Relaxed structures from a DFT study of Ti on Ga's site in Ga2O3 (C2/m)

They can include metastable forms and reference structures, such as a clean host or a free molecule. Learned potentials proposed many of the starting structures, and made any amorphous part.

A periodic cell (Ga31O48Ti, charge +1), relaxed in r2SCAN:
80
Lattice="7.5168 1.5199 -5.6385 -6.1282 7.5993 -0.0024 4.7396 7.5993 5.6432" pbc="T T T"
O 3.427 6.082 -5.297
Ga 5.267 3.048 -4.602
Ga 5.316 6.086 -4.598
O 1.118 7.611 -4.253
O 7.243 3.037 -4.247
Ga 8.245 4.605 -3.966
Ga 2.121 6.043 -3.975
Ti 2.102 9.124 -3.978
O 4.976 1.524 -3.44
O 4.965 4.561 -3.44
O 4.937 7.61 -3.442
O 2.572 3.05 -2.221
O 2.562 6.087 -2.203
O 8.704 7.6 -2.193
O 2.553 9.123 -2.213
O 2.561 12.157 -2.197
Ga 5.425 4.558 -1.659
Ga -0.689 6.078 -1.66
Ga 5.429 7.597 -1.666
Ga -0.703 9.118 -1.66
Ga 5.426 10.639 -1.669
O 0.298 4.554 -1.376
O 6.422 6.078 -1.375
O 0.309 7.604 -1.386
O 6.423 9.119 -1.385
O 0.304 10.636 -1.388
O 6.423 12.158 -1.386
Ga 2.212 1.538 -1.081
Ga 2.205 4.559 -1.048
Ga 8.328 6.086 -1.037
Ga 2.199 7.575 -1.003
Ga 8.327 9.121 -1.047
Ga 2.194 10.668 -1.001
O 4.088 4.556 -0.355
O -2.035 6.089 -0.358
O 4.086 7.606 -0.362
O -2.043 9.113 -0.359
O 4.085 10.638 -0.362
O 10.226 9.121 -0.338
O 4.095 13.691 -0.343
O 2.03 3.031 0.345
O 2.033 9.123 0.339
O 8.146 10.639 0.347
O 2.035 6.071 0.357
O -4.085 7.598 0.355
O 8.146 7.604 0.355
O 2.034 12.172 0.363
Ga 3.922 6.075 1.048
Ga -2.163 7.601 1.04
Ga 3.925 9.122 1.042
Ga -2.209 10.637 1.043
Ga 3.881 15.198 1.039
Ga 3.92 12.165 1.052
O -0.295 4.574 1.377
O 5.822 6.077 1.383
O -0.275 7.604 1.368
O 5.823 9.118 1.378
O -0.3 10.634 1.364
O 5.828 12.163 1.366
Ga 0.714 6.087 1.677
Ga 6.814 7.598 1.663
Ga 0.711 9.127 1.667
Ga 6.814 10.637 1.655
Ga 0.69 12.157 1.661
O 3.551 4.554 2.205
O 3.556 7.6 2.199
O -2.587 9.109 2.196
O 3.566 10.64 2.202
O 3.583 13.693 2.208
O 1.189 9.116 3.436
O 1.19 12.147 3.427
O 1.172 15.199 3.435
Ga 4.031 7.595 3.969
Ga 4.037 10.634 3.976
Ga -2.095 12.158 3.974
O 5.034 9.112 4.288
O -1.092 13.678 4.283
Ga 0.813 10.632 4.585
Ga 0.829 13.66 4.56
O 2.707 10.631 5.295

A periodic cell (Ga31O48Ti, charge +1), relaxed in r2SCAN:
80
Lattice="7.5168 1.5199 -5.6385 -6.1282 7.5993 -0.0024 4.7396 7.5993 5.6432" pbc="T T T"
O 3.436 6.098 -5.284
Ga 5.3 3.034 -4.599
Ga 5.317 6.041 -4.628
O 7.207 3.046 -4.272
O 1.077 7.591 -4.271
Ga 8.209 4.561 -3.978
Ga 2.082 6.075 -3.988
Ga 2.045 9.117 -3.979
O 4.938 1.516 -3.439
O 4.947 4.562 -3.444
O 4.997 7.625 -3.423
O 2.575 3.041 -2.203
O 2.58 6.086 -2.219
O 8.689 7.599 -2.202
O 2.576 9.119 -2.219
O 2.574 12.151 -2.212
Ga 5.426 4.546 -1.672
Ga -0.695 6.072 -1.675
Ga -0.705 9.107 -1.675
Ga 5.447 7.586 -1.602
Ga 5.442 10.649 -1.6
O 0.301 4.554 -1.372
O 6.43 6.064 -1.391
O 0.296 7.593 -1.369
O 6.431 9.118 -1.392
O 0.29 10.626 -1.379
O 6.426 12.17 -1.383
Ga 2.199 1.528 -1.053
Ga 2.211 4.568 -1.06
Ga 2.206 7.599 -1.062
Ga 2.2 10.636 -1.053
Ga 8.338 6.073 -1.042
Ga 8.34 9.118 -1.036
O 4.095 4.564 -0.361
O -2.03 6.093 -0.351
O 4.087 13.674 -0.352
O 4.089 7.601 -0.35
O -2.032 9.102 -0.346
O 10.217 9.118 -0.349
O 4.085 10.633 -0.347
O 2.04 6.078 0.342
O 2.036 9.112 0.341
O 8.157 10.646 0.347
O 2.028 12.151 0.346
O 2.048 3.022 0.366
O -4.092 7.597 0.38
O 8.155 7.597 0.352
Ga 3.925 6.087 1.049
Ga -2.199 10.679 1.019
Ga 3.911 12.155 1.05
Ga 3.91 15.193 1.043
Ti -2.197 7.598 1.107
Ga 3.922 9.119 1.057
O -0.304 4.567 1.37
O 5.83 6.086 1.374
O -0.291 7.595 1.367
O 5.833 9.12 1.372
O -0.306 10.634 1.375
O 5.826 12.155 1.371
Ga 0.739 6.058 1.664
Ga 6.834 7.603 1.675
Ga 0.731 9.138 1.656
Ga 6.831 10.641 1.668
Ga 0.698 12.164 1.657
O 3.556 4.562 2.202
O 3.55 7.599 2.206
O -2.522 9.089 2.217
O 3.551 10.635 2.207
O 3.549 13.674 2.205
O 1.167 9.11 3.429
O 1.176 12.156 3.431
O 1.173 15.2 3.451
Ga 4.031 7.599 3.979
Ga 4.044 10.632 3.973
Ga -2.102 12.167 3.975
O 5.038 9.113 4.272
O -1.095 13.68 4.269
Ga 0.818 10.635 4.583
Ga 0.81 13.669 4.58
O 2.702 10.635 5.275

A periodic cell (Ga31O48Ti, atomic moments summing to 0.9 μB), relaxed in r2SCAN:
80
Lattice="7.5168 1.5199 -5.6385 -6.1282 7.5993 -0.0024 4.7396 7.5993 5.6432" pbc="T T T"
O 3.416 6.072 -5.291
Ga 5.305 3.03 -4.595
Ga 5.314 6.05 -4.607
O 7.21 3.039 -4.265
O 1.078 7.591 -4.269
Ga 8.22 4.553 -3.973
Ga 2.086 6.077 -3.984
Ga 2.064 9.113 -3.98
O 4.941 1.513 -3.439
O 4.945 4.544 -3.437
O 4.962 7.549 -3.409
O 2.565 3.047 -2.209
O 2.565 6.082 -2.211
O 8.696 7.597 -2.199
O 2.566 9.116 -2.211
O 2.571 12.154 -2.204
Ga 5.429 4.551 -1.667
Ga -0.708 6.068 -1.667
Ga -0.71 9.116 -1.667
Ga 5.431 7.585 -1.639
Ga 5.431 10.646 -1.64
O 0.302 4.554 -1.382
O 6.431 6.066 -1.371
O 0.291 7.593 -1.387
O 6.424 9.116 -1.382
O 0.301 10.632 -1.384
O 6.427 12.166 -1.37
Ga 2.209 4.566 -1.051
Ga 2.201 7.598 -1.055
Ga 2.207 10.635 -1.05
Ga 2.212 1.529 -1.043
Ga 8.336 6.075 -1.042
Ga 8.331 9.118 -1.043
O 4.096 4.578 -0.356
O -2.038 6.007 -0.372
O 10.218 9.115 -0.352
O -2.036 9.188 -0.372
O 4.091 13.676 -0.353
O 4.091 7.603 -0.346
O 4.093 10.635 -0.344
O 2.04 6.081 0.346
O -4.127 7.597 0.347
O 2.039 9.119 0.345
O 2.036 12.156 0.349
O 2.032 3.044 0.353
O 8.16 7.598 0.354
O 8.159 10.636 0.35
Ga 3.927 6.092 1.045
Ga -2.199 10.669 1.032
Ga 3.916 12.153 1.048
Ga 3.915 15.192 1.045
Ti -2.198 7.598 1.066
Ga 3.925 9.121 1.05
O -0.291 4.551 1.379
O 5.835 6.092 1.379
O -0.251 7.596 1.357
O 5.834 9.12 1.376
O -0.288 10.65 1.375
O 5.824 12.157 1.376
Ga 0.725 6.06 1.665
Ga 6.839 7.606 1.677
Ga 0.72 9.136 1.659
Ga 6.83 10.643 1.664
Ga 0.704 12.17 1.659
O 3.559 4.579 2.203
O 3.556 7.604 2.208
O -2.553 9.168 2.228
O 3.556 10.634 2.21
O 3.551 13.671 2.202
O 1.175 9.114 3.433
O 1.174 12.154 3.43
O 1.183 15.199 3.447
Ga 4.039 7.597 3.981
Ga 4.043 10.634 3.982
Ga -2.093 12.16 3.973
O 5.042 9.115 4.264
O -1.09 13.677 4.263
Ga 0.816 10.635 4.587
Ga 0.82 13.667 4.594
O 2.702 10.62 5.283

A periodic cell (Ga63O96Ti, charge +1), relaxed in r2SCAN:
160
Lattice="0 -12.1589 0 10.8679 0 5.6456 -2.7772 -6.0795 11.2817" pbc="T T T"
O -0.3 -10.629 1.372
O -0.292 -7.596 1.374
O -0.292 -4.556 1.374
O -0.3 -1.523 1.372
Ga 0.664 -12.156 1.675
Ga 0.699 -9.112 1.667
Ga 0.704 -6.075 1.664
Ga 0.7 -3.038 1.667
O 3.606 -10.67 2.221
O 3.565 -7.603 2.208
O 3.565 -4.554 2.207
O 3.605 -1.486 2.22
O 1.194 -12.158 3.432
O 1.194 -9.127 3.435
O 1.186 -6.079 3.436
O 1.194 -3.031 3.435
Ga 4.05 -10.63 4.043
Ga 4.036 -7.594 3.985
Ga 4.036 -4.565 3.984
Ga 4.049 -1.527 4.041
O 5.043 -12.158 4.25
O 5.039 -9.114 4.262
O 5.038 -6.079 4.266
O 5.039 -3.044 4.261
Ga 0.811 -13.677 4.598
Ga 6.955 -12.159 4.611
Ga 0.811 -10.64 4.598
Ga 6.952 -9.114 4.602
Ga 0.823 -7.6 4.595
Ga 6.95 -6.08 4.598
Ga 0.822 -4.558 4.595
Ga 6.951 -3.046 4.603
O 2.698 -13.675 5.299
O 8.834 -12.159 5.295
O 2.698 -10.64 5.299
O 8.832 -9.12 5.293
O 2.707 -7.6 5.293
O 8.834 -6.079 5.293
O 2.707 -4.557 5.293
O 8.832 -3.039 5.293
O 0.644 -12.158 5.994
O 6.77 -10.638 5.995
O 0.649 -9.12 5.994
O 6.776 -7.599 5.995
O 0.653 -6.079 5.996
O 6.777 -4.559 5.995
O 0.649 -3.037 5.994
O 6.77 -1.52 5.996
Ga 2.524 -12.158 6.703
Ga 8.656 -10.635 6.695
Ga 2.529 -9.114 6.697
Ga 8.663 -7.597 6.694
Ga 2.536 -6.079 6.687
Ga 8.664 -4.56 6.694
Ga 2.53 -3.043 6.696
Ga 8.655 -1.522 6.696
O -1.685 -13.678 7.02
O 4.44 -12.155 7.01
O -1.685 -10.633 7.02
O 4.441 -9.117 7.018
O -1.676 -7.593 7.028
O 4.442 -6.076 7.023
O -1.676 -4.559 7.028
O 4.441 -3.035 7.018
Ga -0.683 -15.193 7.304
Ga 5.439 -13.674 7.312
Ga -0.693 -12.155 7.302
Ga 5.439 -10.636 7.312
Ga -0.683 -9.116 7.303
Ga 5.442 -7.596 7.304
Ga -0.673 -6.075 7.309
Ga 5.442 -4.555 7.304
O 8.303 -12.158 7.85
O 2.169 -13.681 7.852
O 2.169 -10.637 7.852
O 8.3 -9.117 7.851
O 2.169 -7.595 7.853
O 8.307 -6.079 7.852
O 2.168 -4.563 7.852
O 8.3 -3.041 7.851
O -0.203 -15.197 9.082
O 5.918 -13.678 9.082
O -0.208 -12.159 9.075
O 5.918 -10.641 9.082
O -0.202 -9.12 9.08
O 5.917 -7.602 9.079
O -0.211 -6.078 9.096
O 5.918 -4.558 9.078
Ga 2.66 -13.683 9.619
Ga 8.771 -12.162 9.626
Ga 2.66 -10.644 9.618
Ga 8.78 -9.123 9.624
Ga 2.666 -7.601 9.615
Ga 8.79 -6.083 9.623
Ga 2.664 -4.565 9.614
Ga 8.78 -3.043 9.624
O 3.648 -15.203 9.92
O 9.777 -13.679 9.907
O 3.652 -12.162 9.91
O 9.777 -10.645 9.907
O 3.649 -9.121 9.919
O 9.784 -7.605 9.911
O 3.653 -6.082 9.93
O 9.784 -4.559 9.911
Ga -0.578 -16.708 10.226
Ga 5.565 -15.198 10.237
Ga -0.571 -13.674 10.23
Ga 5.561 -12.16 10.243
Ga -0.57 -10.643 10.229
Ga 5.566 -9.122 10.237
Ga -0.575 -7.609 10.224
Ga 5.573 -6.08 10.23
O 1.326 -16.74 10.941
O 7.448 -15.201 10.936
O 1.32 -13.677 10.927
O 7.442 -12.16 10.938
O 1.32 -10.64 10.926
O 7.449 -9.119 10.935
O 1.327 -7.579 10.941
O 7.454 -6.08 10.933
O 5.385 -13.683 11.641
O -0.736 -12.158 11.635
O 5.385 -10.636 11.641
O 5.396 -7.596 11.635
O 5.395 -4.564 11.636
O -0.721 -15.218 11.651
O -0.721 -9.098 11.65
O -0.729 -6.078 11.672
Ga 1.16 -15.161 12.305
Ga 7.273 -13.681 12.336
Ga 1.144 -12.158 12.332
Ga 7.273 -10.639 12.336
Ga 1.16 -9.156 12.302
Ga 7.288 -7.599 12.331
Ga 7.288 -4.562 12.332
Ti 1.157 -6.078 12.393
O 3.051 -15.208 12.667
O 3.05 -12.157 12.658
O 3.051 -9.107 12.666
O 3.06 -6.079 12.663
Ga 4.053 -13.674 12.948
Ga 4.053 -10.639 12.947
Ga 4.093 -16.7 12.954
Ga 4.095 -7.616 12.953
O 6.913 -15.205 13.493
O 6.916 -12.16 13.496
O 6.913 -9.115 13.494
O 6.914 -6.081 13.492
O 4.526 -16.723 14.726
O 4.528 -13.68 14.719
O 4.528 -10.637 14.719
O 4.526 -7.596 14.725
Ga 7.389 -15.203 15.266
Ga 7.393 -12.162 15.269
Ga 7.389 -9.122 15.267
Ga 7.389 -6.084 15.265
O 8.389 -16.723 15.562
O 8.392 -13.685 15.558
O 8.393 -10.639 15.557
O 8.391 -7.601 15.561

A periodic cell (Ga31O48Ti, charge +1), relaxed in HSE06:
80
Lattice="7.5168 1.5199 -5.6385 -6.1282 7.5993 -0.0024 4.7396 7.5993 5.6432" pbc="T T T"
O 3.443 6.099 -5.274
Ga 5.305 3.03 -4.6
Ga 5.327 6.042 -4.626
O 7.214 3.044 -4.274
O 1.087 7.592 -4.271
Ga 8.209 4.556 -3.979
Ga 2.082 6.075 -3.987
Ga 2.047 9.118 -3.977
O 4.958 1.513 -3.441
O 4.965 4.561 -3.448
O 5.01 7.645 -3.435
O 2.555 3.042 -2.2
O 2.558 6.088 -2.214
O 8.67 7.596 -2.203
O 2.554 9.119 -2.215
O 2.555 12.15 -2.212
Ga 5.428 4.551 -1.675
Ga -0.692 6.076 -1.674
Ga -0.7 9.112 -1.676
Ga 5.445 7.59 -1.61
Ga 5.443 10.644 -1.607
O 0.293 4.559 -1.371
O 6.421 6.069 -1.39
O 0.288 7.597 -1.369
O 6.425 9.117 -1.388
O 0.282 10.631 -1.379
O 6.418 12.166 -1.383
Ga 2.189 1.529 -1.055
Ga 2.204 4.569 -1.059
Ga 2.2 7.602 -1.056
Ga 2.194 10.637 -1.051
Ga 8.332 6.069 -1.043
Ga 8.336 9.114 -1.039
O 4.093 4.56 -0.367
O -2.033 6.104 -0.353
O 4.088 7.599 -0.358
O -2.034 9.089 -0.35
O 10.216 9.117 -0.358
O 4.085 10.635 -0.356
O 4.086 13.673 -0.363
O 2.053 3.021 0.373
O 2.039 6.077 0.354
O -4.073 7.598 0.395
O 8.157 7.596 0.359
O 2.035 9.115 0.353
O 8.159 10.642 0.355
O 2.031 12.151 0.356
Ga 3.93 6.088 1.05
Ga -2.192 10.677 1.017
Ga 3.917 15.19 1.04
Ti -2.192 7.597 1.107
Ga 3.927 9.12 1.055
Ga 3.92 12.158 1.05
O -0.293 4.565 1.37
O 5.838 6.082 1.373
O -0.303 7.597 1.364
O 5.841 9.118 1.373
O -0.299 10.631 1.375
O 5.836 12.155 1.371
Ga 0.728 6.065 1.663
Ga 6.83 7.6 1.675
Ga 0.723 9.132 1.66
Ga 6.829 10.638 1.667
Ga 0.695 12.16 1.658
O 3.576 4.559 2.199
O 3.57 7.601 2.205
O -2.505 9.071 2.205
O 3.571 10.636 2.204
O 3.568 13.675 2.205
O 1.15 9.112 3.432
O 1.158 12.155 3.434
O 1.155 15.198 3.454
Ga 4.037 7.6 3.978
Ga 4.046 10.638 3.972
Ga -2.096 12.165 3.975
O 5.029 9.118 4.271
O -1.103 13.68 4.269
Ga 0.813 10.634 4.585
Ga 0.8 13.667 4.58
O 2.7 10.641 5.27

A periodic cell (Ga31O48Ti, net moment 1 μB), relaxed in HSE06:
80
Lattice="7.5168 1.5199 -5.6385 -6.1282 7.5993 -0.0024 4.7396 7.5993 5.6432" pbc="T T T"
O 3.42 6.073 -5.279
Ga 5.312 3.029 -4.6
Ga 5.321 6.053 -4.598
O 7.222 3.04 -4.268
O 1.091 7.592 -4.269
Ga 8.219 4.554 -3.975
Ga 2.084 6.074 -3.981
Ga 2.067 9.115 -3.984
O 4.965 1.511 -3.445
O 4.966 4.54 -3.439
O 4.969 7.543 -3.411
O 2.544 3.05 -2.21
O 2.539 6.084 -2.206
O 8.676 7.594 -2.193
O 2.545 9.114 -2.212
O 2.551 12.154 -2.203
Ga 5.432 4.555 -1.667
Ga -0.707 6.067 -1.672
Ga -0.707 9.127 -1.673
Ga 5.429 7.583 -1.644
Ga 5.429 10.649 -1.647
O 0.292 4.557 -1.38
O 6.426 6.068 -1.362
O 0.272 7.598 -1.38
O 6.412 9.116 -1.384
O 0.295 10.637 -1.383
O 6.422 12.165 -1.364
Ga 2.2 1.534 -1.051
Ga 2.202 10.636 -1.051
Ga 2.201 4.564 -1.05
Ga 8.332 6.071 -1.04
Ga 2.19 7.6 -1.049
Ga 8.324 9.115 -1.041
O 4.094 4.573 -0.362
O -2.042 6.006 -0.377
O 4.087 7.602 -0.355
O 10.219 9.115 -0.362
O -2.041 9.188 -0.379
O 4.091 10.636 -0.353
O 4.092 13.674 -0.365
O 2.032 3.044 0.358
O 2.041 6.079 0.354
O -4.107 7.597 0.352
O 8.162 7.597 0.365
O 2.041 9.123 0.352
O 8.16 10.633 0.36
O 2.038 12.154 0.36
Ga 3.933 6.092 1.044
Ga 3.93 9.12 1.048
Ga -2.197 10.665 1.037
Ga 3.924 12.155 1.047
Ga 3.924 15.19 1.04
Ti -2.181 7.596 1.051
O -0.279 4.557 1.378
O 5.843 6.086 1.38
O -0.249 7.598 1.367
O 5.841 9.117 1.376
O -0.282 10.639 1.372
O 5.832 12.156 1.376
Ga 0.726 6.066 1.67
Ga 6.834 7.602 1.677
Ga 0.724 9.131 1.667
Ga 6.824 10.64 1.663
Ga 0.7 12.162 1.659
O 3.581 4.579 2.2
O 3.576 7.605 2.206
O -2.545 9.173 2.224
O 3.574 10.636 2.206
O 3.571 13.674 2.199
O 1.156 9.117 3.442
O 1.155 12.149 3.431
O 1.171 15.199 3.45
Ga 4.044 7.599 3.979
Ga 4.042 10.638 3.979
Ga -2.087 12.159 3.972
O 5.031 9.12 4.263
O -1.098 13.678 4.263
Ga 0.811 10.637 4.596
Ga 0.811 13.663 4.59
O 2.702 10.627 5.28

A periodic cell (Ga31O48Ti, charge +1), relaxed in DD-RSH-CAM:
80
Lattice="7.5168 1.5199 -5.6385 -6.1282 7.5993 -0.0024 4.7396 7.5993 5.6432" pbc="T T T"
O 3.446 6.098 -5.265
Ga 5.313 3.03 -4.606
Ga 5.33 6.039 -4.636
O 7.222 3.042 -4.283
O 1.095 7.593 -4.282
Ga 8.204 4.556 -3.98
Ga 2.078 6.077 -3.987
Ga 2.044 9.117 -3.971
O 5.006 4.562 -3.451
O 5.002 1.515 -3.444
O 5.044 7.649 -3.441
O 2.514 3.043 -2.198
O 2.517 6.087 -2.207
O 8.629 7.598 -2.201
O 2.511 9.12 -2.203
O 2.51 12.152 -2.206
Ga 5.433 4.552 -1.672
Ga -0.683 6.078 -1.675
Ga -0.689 9.112 -1.675
Ga 5.449 7.595 -1.612
Ga 5.446 10.64 -1.609
O 0.286 4.559 -1.362
O 6.411 6.072 -1.379
O 0.285 7.597 -1.359
O 6.419 9.118 -1.371
O 0.276 10.633 -1.367
O 6.411 12.163 -1.374
Ga 2.184 1.531 -1.052
Ga 2.197 4.569 -1.053
Ga 8.324 6.071 -1.038
Ga 2.196 7.602 -1.048
Ga 8.331 9.114 -1.031
Ga 2.188 10.639 -1.042
O 4.085 4.558 -0.377
O -2.035 6.103 -0.365
O 4.083 7.598 -0.366
O -2.036 9.089 -0.362
O 10.211 9.119 -0.37
O 4.08 10.634 -0.367
O 4.078 13.675 -0.374
O 2.057 3.019 0.383
O 2.046 6.078 0.367
O -4.071 7.598 0.409
O 8.166 7.596 0.371
O 2.042 9.113 0.367
O 8.169 10.643 0.367
O 2.038 12.153 0.366
Ga 3.936 6.087 1.046
Ga -2.189 10.678 1.009
Ga 3.927 12.158 1.043
Ga 3.925 15.192 1.035
Ti -2.191 7.598 1.084
Ga 3.935 9.12 1.05
O -0.291 4.563 1.359
O 5.844 6.081 1.365
O -0.296 7.596 1.356
O 5.848 9.118 1.365
O -0.296 10.632 1.365
O 5.844 12.157 1.361
Ga 0.718 6.06 1.661
Ga 6.825 7.599 1.671
Ga 0.715 9.133 1.658
Ga 6.823 10.639 1.663
Ga 0.689 12.159 1.654
O 3.618 4.557 2.198
O 3.614 7.6 2.202
O -2.472 9.065 2.199
O 3.615 10.638 2.199
O 3.611 13.675 2.199
O 1.111 9.109 3.435
O 1.117 12.153 3.437
O 1.111 15.198 3.458
Ga 4.044 7.6 3.98
Ga 4.052 10.638 3.973
Ga -2.09 12.163 3.979
O 5.024 9.118 4.282
O -1.108 13.679 4.279
Ga 0.807 10.632 4.59
Ga 0.795 13.664 4.585
O 2.695 10.641 5.258

A periodic cell (Ga31O48Ti, net moment 1 μB), relaxed in DD-RSH-CAM:
80
Lattice="7.5168 1.5199 -5.6385 -6.1282 7.5993 -0.0024 4.7396 7.5993 5.6432" pbc="T T T"
O 3.424 6.069 -5.267
Ga 5.322 3.03 -4.606
Ga 5.326 6.053 -4.605
O 7.233 3.038 -4.275
O 1.099 7.591 -4.276
Ga 8.215 4.553 -3.976
Ga 2.08 6.075 -3.979
Ga 2.065 9.112 -3.98
O 5.009 1.515 -3.447
O 5.012 4.54 -3.44
O 5.006 7.535 -3.411
O 2.502 3.049 -2.205
O 2.497 6.081 -2.198
O 8.636 7.596 -2.189
O 2.505 9.115 -2.201
O 2.509 12.155 -2.197
Ga 5.44 4.557 -1.662
Ga -0.697 6.067 -1.67
Ga -0.698 9.126 -1.67
Ga 5.435 7.583 -1.642
Ga 5.433 10.653 -1.646
O 0.285 4.553 -1.372
O 0.267 7.598 -1.363
O 6.403 9.119 -1.376
O 0.29 10.638 -1.373
O 6.416 12.166 -1.352
O 6.419 6.069 -1.349
Ga 2.193 1.533 -1.045
Ga 2.193 4.563 -1.04
Ga 8.325 6.074 -1.032
Ga 2.186 7.598 -1.04
Ga 8.316 9.116 -1.033
Ga 2.196 10.638 -1.04
O 4.088 4.573 -0.373
O -2.046 6.001 -0.393
O 4.082 7.6 -0.363
O 10.213 9.115 -0.37
O -2.047 9.196 -0.393
O 4.085 10.637 -0.362
O 4.086 13.677 -0.373
O 2.038 3.045 0.367
O 2.048 6.08 0.367
O -4.112 7.597 0.361
O 8.171 7.6 0.374
O 2.048 9.12 0.366
O 8.167 10.633 0.37
O 2.047 12.157 0.371
Ga 3.942 6.09 1.035
Ti -2.174 7.595 1.023
Ga 3.939 9.118 1.04
Ga -2.19 10.665 1.034
Ga 3.933 12.155 1.04
Ga 3.933 15.194 1.035
O -0.273 4.555 1.371
O 5.851 6.086 1.375
O -0.238 7.598 1.375
O 5.849 9.117 1.369
O -0.274 10.64 1.364
O 5.84 12.156 1.369
Ga 0.722 6.061 1.669
Ga 6.831 7.601 1.671
Ga 0.722 9.135 1.668
Ga 6.821 10.64 1.66
Ga 0.696 12.162 1.656
O 3.624 4.58 2.199
O 3.617 7.603 2.202
O -2.512 9.179 2.222
O 3.619 10.635 2.201
O 3.617 13.675 2.194
O 1.117 9.118 3.449
O 1.113 12.15 3.434
O 1.128 15.198 3.45
Ga 4.046 7.599 3.981
Ga 4.045 10.636 3.982
Ga -2.08 12.16 3.976
O 5.024 9.118 4.271
O -1.104 13.68 4.272
Ga 0.806 10.639 4.605
Ga 0.806 13.662 4.597
O 2.698 10.622 5.272
